Relaxed structures: Zn2GeSiAs4

In Zn2GeSiAs4, one Si atom in 4 was replaced by Al or Ga. All runs used one cell of 32 atoms, in which the atoms and the lattice relaxed.

Zn2GeSiAs4 (I-42m), relaxed in r2SCAN+SOC:
{"group": "I-42m", "cell": {"a": 5.569, "c": 11.331}, "sites": [["As", "8i", 0.2434, 0.2434, 0.6258], ["Ge", "2a", 0, 0, 0], ["Si", "2b", 0, 0, 0.5], ["Zn", "4d", 0, 0.5, 0.25]]}

Al substituting for Si in Zn2GeSiAs4 (I-42m), 1 in 4, relaxed in r2SCAN:
{"group": "I-4m2", "cell": {"a": 7.87, "c": 22.818}, "sites": [["Al", "2b", 0, 0, 0.5], ["As", "8i", 0, 0.2448, 0.062], ["As", "8i", 0, 0.249, 0.5642], ["As", "8i", 0, 0.2527, 0.8112], ["As", "8i", 0, 0.2585, 0.3141], ["Ge", "4e", 0, 0, 0.2524], ["Ge", "4f", 0, 0.5, 0.5026], ["Si", "2a", 0, 0, 0], ["Si", "2c", 0, 0.5, 0.25], ["Si", "2d", 0, 0.5, 0.75], ["Zn", "16j", 0.2463, 0.2499, 0.8752]]}

Al substituting for Si in Zn2GeSiAs4 (I-42m), 1 in 4, relaxed in PBEsol:
{"group": "I-4m2", "cell": {"a": 7.866, "c": 22.665}, "sites": [["Al", "2b", 0, 0, 0.5], ["As", "8i", 0, 0.2449, 0.0625], ["As", "8i", 0, 0.2488, 0.5648], ["As", "8i", 0, 0.2525, 0.8117], ["As", "8i", 0, 0.2588, 0.3147], ["Ge", "4e", 0, 0, 0.2527], ["Ge", "4f", 0, 0.5, 0.5026], ["Si", "2a", 0, 0, 0], ["Si", "2c", 0, 0.5, 0.25], ["Si", "2d", 0, 0.5, 0.75], ["Zn", "16j", 0.2461, 0.2496, 0.8751]]}

Al substituting for Si in Zn2GeSiAs4 (I-42m), 1 in 4, relaxed in r2SCAN+SOC:
{"group": "I-4m2", "cell": {"a": 7.866, "c": 22.841}, "sites": [["Al", "2b", 0, 0, 0.5], ["As", "8i", 0, 0.2448, 0.062], ["As", "8i", 0, 0.249, 0.5642], ["As", "8i", 0, 0.2527, 0.8112], ["As", "8i", 0, 0.2585, 0.314], ["Ge", "4e", 0, 0, 0.2524], ["Ge", "4f", 0, 0.5, 0.5026], ["Si", "2a", 0, 0, 0], ["Si", "2c", 0, 0.5, 0.25], ["Si", "2d", 0, 0.5, 0.75], ["Zn", "16j", 0.2463, 0.2499, 0.8751]]}

Ga substituting for Si in Zn2GeSiAs4 (I-42m), 1 in 4, relaxed in r2SCAN:
{"group": "I-4m2", "cell": {"a": 7.868, "c": 22.813}, "sites": [["As", "8i", 0, 0.2448, 0.062], ["As", "8i", 0, 0.2487, 0.5643], ["As", "8i", 0, 0.253, 0.8114], ["As", "8i", 0, 0.2584, 0.314], ["Ga", "2b", 0, 0, 0.5], ["Ge", "4e", 0, 0, 0.2523], ["Ge", "4f", 0, 0.5, 0.5025], ["Si", "2a", 0, 0, 0], ["Si", "2c", 0, 0.5, 0.25], ["Si", "2d", 0, 0.5, 0.75], ["Zn", "16j", 0.2466, 0.2497, 0.8752]]}

Ga substituting for Si in Zn2GeSiAs4 (I-42m), 1 in 4, relaxed in PBEsol:
{"group": "I-4m2", "cell": {"a": 7.865, "c": 22.653}, "sites": [["As", "8i", 0, 0.2449, 0.0625], ["As", "8i", 0, 0.2483, 0.5648], ["As", "8i", 0, 0.2529, 0.8118], ["As", "8i", 0, 0.2587, 0.3146], ["Ga", "2b", 0, 0, 0.5], ["Ge", "4e", 0, 0, 0.2525], ["Ge", "4f", 0, 0.5, 0.5025], ["Si", "2a", 0, 0, 0], ["Si", "2c", 0, 0.5, 0.25], ["Si", "2d", 0, 0.5, 0.75], ["Zn", "16j", 0.2465, 0.2495, 0.8751]]}

Ga substituting for Si in Zn2GeSiAs4 (I-42m), 1 in 4, relaxed in r2SCAN+SOC:
{"group": "I-4m2", "cell": {"a": 7.864, "c": 22.832}, "sites": [["As", "8i", 0, 0.2448, 0.062], ["As", "8i", 0, 0.2487, 0.5643], ["As", "8i", 0, 0.253, 0.8113], ["As", "8i", 0, 0.2584, 0.314], ["Ga", "2b", 0, 0, 0.5], ["Ge", "4e", 0, 0, 0.2523], ["Ge", "4f", 0, 0.5, 0.5024], ["Si", "2a", 0, 0, 0], ["Si", "2c", 0, 0.5, 0.25], ["Si", "2d", 0, 0.5, 0.75], ["Zn", "16j", 0.2466, 0.2497, 0.8751]]}
